Relaxed structures: GaAl2As3

In GaAl2As3, every As atom was replaced by P or Sb. Each began in the structure of GaAl2As3, and the atoms and the lattice relaxed within its symmetry.

GaAl2As3 (P3m1), relaxed in r2SCAN+rVV10 (VASP):
{"group": "P3m1", "cell": {"a": 4.004, "c": 9.804}, "sites": [["Al", "1a", 0, 0, 0.0002], ["Al", "1c", "2/3", "1/3", 0.3339], ["As", "1a", 0, 0, 0.7501], ["As", "1b", "1/3", "2/3", 0.4163], ["As", "1c", "2/3", "1/3", 0.0834], ["Ga", "1b", "1/3", "2/3", 0.6662]]}

GaAl2P3 (P3m1), relaxed in r2SCAN+rVV10 (VASP):
{"group": "P3m1", "cell": {"a": 3.858, "c": 9.447}, "sites": [["Al", "1a", 0, 0, 0.9999], ["Al", "1c", "2/3", "1/3", 0.3339], ["Ga", "1b", "1/3", "2/3", 0.6664], ["P", "1a", 0, 0, 0.7499], ["P", "1b", "1/3", "2/3", 0.4166], ["P", "1c", "2/3", "1/3", 0.0833]]}

GaAl2Sb3 (P3m1), relaxed in PBEsol+D3(BJ) (GPAW):
{"group": "P3m1", "cell": {"a": 4.299, "c": 10.525}, "sites": [["Al", "1a", 0, 0, 0.9995], ["Al", "1c", "2/3", "1/3", 0.3342], ["Ga", "1b", "1/3", "2/3", 0.6666], ["Sb", "1a", 0, 0, 0.749], ["Sb", "1b", "1/3", "2/3", 0.4174], ["Sb", "1c", "2/3", "1/3", 0.0834]]}

GaAl2P3 (P3m1), held on the lattice of GaAl2As3, relaxed in PBEsol (VASP):
{"group": "P3m1", "cell": {"a": 4.014, "c": 9.827}, "sites": [["Al", "1a", 0, 0, 0.9999], ["Al", "1c", "2/3", "1/3", 0.3339], ["Ga", "1b", "1/3", "2/3", 0.6664], ["P", "1a", 0, 0, 0.7499], ["P", "1b", "1/3", "2/3", 0.4166], ["P", "1c", "2/3", "1/3", 0.0832]]}

GaAl2P3 (P3m1), held on the lattice of GaAl2As3, relaxed in LDA (CP2K):
{"group": "P3m1", "cell": {"a": 3.981, "c": 9.744}, "sites": [["Al", "1a", 0, 0, 0.9999], ["Al", "1c", "2/3", "1/3", 0.334], ["Ga", "1b", "1/3", "2/3", 0.6663], ["P", "1a", 0, 0, 0.75], ["P", "1b", "1/3", "2/3", 0.4165], ["P", "1c", "2/3", "1/3", 0.0832]]}
